Relaxed structures: Sb

Biaxial strain was applied to pure Sb in the (0001) plane. Positive strain is tensile. The atoms and the rest of the lattice relaxed, so that the only stress is the imposed one.

Sb (R-3m), relaxed in r2SCAN (GPAW):
{"group": "R-3m", "cell": {"a": 4.335, "c": 11.531}, "sites": [["Sb", "6c", 0, 0, 0.2681]]}

Sb (R-3m), relaxed in WC (SIESTA):
{"group": "R-3m", "cell": {"a": 4.351, "c": 11.133}, "sites": [["Sb", "6c", 0, 0, 0.2638]]}

Sb (R-3m), +0.75% biaxial strain in the (0001) plane, relaxed in PBEsol (VASP):
{"group": "R-3m", "cell": {"a": 4.357, "c": 10.953}, "sites": [["Sb", "6c", 0, 0, 0.2637]]}

Sb (R-3m), +0.75% biaxial strain in the (0001) plane, relaxed in LDA (GPAW):
{"group": "R-3m", "cell": {"a": 4.314, "c": 10.826}, "sites": [["Sb", "6c", 0, 0, 0.2638]]}

Sb (R-3m), +0.75% biaxial strain in the (0001) plane, relaxed in WC (SIESTA):
{"group": "R-3m", "cell": {"a": 4.383, "c": 11.042}, "sites": [["Sb", "6c", 0, 0, 0.2638]]}

Sb (R-3m), +1.5% biaxial strain in the (0001) plane, relaxed in PBEsol (VASP):
{"group": "R-3m", "cell": {"a": 4.389, "c": 10.866}, "sites": [["Sb", "6c", 0, 0, 0.2638]]}

Sb (R-3m), +1.5% biaxial strain in the (0001) plane, relaxed in LDA (GPAW):
{"group": "R-3m", "cell": {"a": 4.346, "c": 10.741}, "sites": [["Sb", "6c", 0, 0, 0.2638]]}

Sb (R-3m), +1.5% biaxial strain in the (0001) plane, relaxed in WC (SIESTA):
{"group": "R-3m", "cell": {"a": 4.415, "c": 10.955}, "sites": [["Sb", "6c", 0, 0, 0.2639]]}

Sb (R-3m), +2.25% biaxial strain in the (0001) plane, relaxed in PBEsol (VASP):
{"group": "R-3m", "cell": {"a": 4.422, "c": 10.782}, "sites": [["Sb", "6c", 0, 0, 0.2638]]}

Sb (R-3m), +2.25% biaxial strain in the (0001) plane, relaxed in LDA (GPAW):
{"group": "R-3m", "cell": {"a": 4.379, "c": 10.658}, "sites": [["Sb", "6c", 0, 0, 0.2639]]}

Sb (R-3m), +2.25% biaxial strain in the (0001) plane, relaxed in r2SCAN (GPAW):
{"group": "R-3m", "cell": {"a": 4.433, "c": 11.243}, "sites": [["Sb", "6c", 0, 0, 0.2681]]}

Sb (R-3m), +2.25% biaxial strain in the (0001) plane, relaxed in WC (SIESTA):
{"group": "R-3m", "cell": {"a": 4.448, "c": 10.868}, "sites": [["Sb", "6c", 0, 0, 0.2639]]}

Sb (R-3m), +2.25% biaxial strain in the (0001) plane, other dimensions held, relaxed in PBEsol (VASP):
{"group": "R-3m", "cell": {"a": 4.422, "c": 11.042}, "sites": [["Sb", "6c", 0, 0, 0.2654]]}

Sb (R-3m), +2.25% biaxial strain in the (0001) plane, other dimensions held, relaxed in LDA (GPAW):
{"group": "R-3m", "cell": {"a": 4.379, "c": 10.914}, "sites": [["Sb", "6c", 0, 0, 0.2654]]}

Sb (R-3m), +2.25% biaxial strain in the (0001) plane, other dimensions held, relaxed in WC (SIESTA):
{"group": "R-3m", "cell": {"a": 4.448, "c": 11.137}, "sites": [["Sb", "6c", 0, 0, 0.2654]]}
